Tetragonal TiMoFe2 from first principles

The starting structure is that of VFe (Pm-3m), with V replaced by equal parts of Ti and Mo in one ordered arrangement.

The geometry is from PBE (GPAW, 550 eV cutoff) under symmetry constraints. Single-point runs followed with LDA (VASP). Values from the machine-learned potential PET-OMat-S follow a separate relaxation.

Computing times, on virtual CPUs of a shared server
Method | k-points | One run
PBE (GPAW) | 12×12×6 | 3.5 min on 8 CPUs
LDA (VASP) | 12×12×6 | not given
PET-OMat-S | n/a | under 1 s on 1 CPU
One run is the wall time to compute the 4-atom cell from scratch, at fixed geometry with those k-points, plus any analysis of its bands, orbitals and charges, which differs between methods.

The density of states is a broadened average over interpolated bands, and can be 20% or more from the value at the Fermi level itself. The Fermi velocity is from interpolated bands, which at times puts it 10 to 20% too low. Bulk TiMoFe2 was computed with parallel spins. At its relaxed geometry under PBE, the lower of two antiparallel starts ends about 20 meV per magnetic atom higher, and no other order was tried.

The crystal is tetragonal (P4/mmm). Its primitive cell in fractional coordinates:
a, b, c = 2.956, 2.956, 6.091 Å; α, β, γ = 90°, 90°, 90°
Ti 0.5 0.5 0.5
Fe 0 0 0.7469
Fe 0 0 0.2531
Mo 0.5 0.5 0

Formation energy (eV/atom): PBE gives −0.103, PET-OMat-S gives −0.104
Spin moment per atom (μB): PBE gives 0.48, LDA gives 0.40
Volume per atom (Å³): PBE gives 13.30, PET-OMat-S gives 12.88
Bulk modulus (GPa): PET-OMat-S gives 196
Density of states at E_F (states/eV per atom): PBE gives 0.84, LDA gives 1.01
Highest phonon at Γ (cm⁻¹): PET-OMat-S gives 302
Mean Fermi velocity (10⁵ m/s): PBE gives 2.9, LDA gives 2.7

It has no band gap in PBE, and the states at the Fermi level are mainly Fe d and Mo d.

At 0 K, PBE in the program Quantum ESPRESSO finds no imaginary vibration at the zone centre, though PET-OMat-S finds it unstable, with imaginary vibration in a supercell of 16 atoms (down to 58i cm⁻¹).